Relaxed structures: Sb2Se

In Sb2Se, every Se atom was replaced by S or Te. Each began in the structure of Sb2Se, and the atoms and the lattice relaxed within its symmetry.

Sb2Se (P4/nmm), unstable to distortion according to a learned potential, relaxed in PBE+D3(BJ) (VASP):
{"group": "P4/nmm", "origin": 2, "cell": {"a": 3.588, "c": 11.831}, "sites": [["Sb", "2c", 0.25, 0.25, 0.2749], ["Sb", "2c", 0.25, 0.25, 0.9284], ["Se", "2c", 0.25, 0.25, 0.611]]}

Sb2S (P4/nmm), unstable to distortion according to a learned potential, relaxed in PBE+D3(BJ) (VASP):
{"group": "P4/nmm", "origin": 2, "cell": {"a": 3.724, "c": 10.159}, "sites": [["S", "2c", 0.25, 0.25, 0.5961], ["Sb", "2c", 0.25, 0.25, 0.3151], ["Sb", "2c", 0.25, 0.25, 0.9204]]}

Sb2S (P4/nmm), held on the lattice of Sb2Se, relaxed in PBE+D3(BJ) (VASP):
{"group": "P4/nmm", "origin": 2, "cell": {"a": 3.588, "c": 11.832}, "sites": [["S", "2c", 0.25, 0.25, 0.6166], ["Sb", "2c", 0.25, 0.25, 0.2904], ["Sb", "2c", 0.25, 0.25, 0.9278]]}
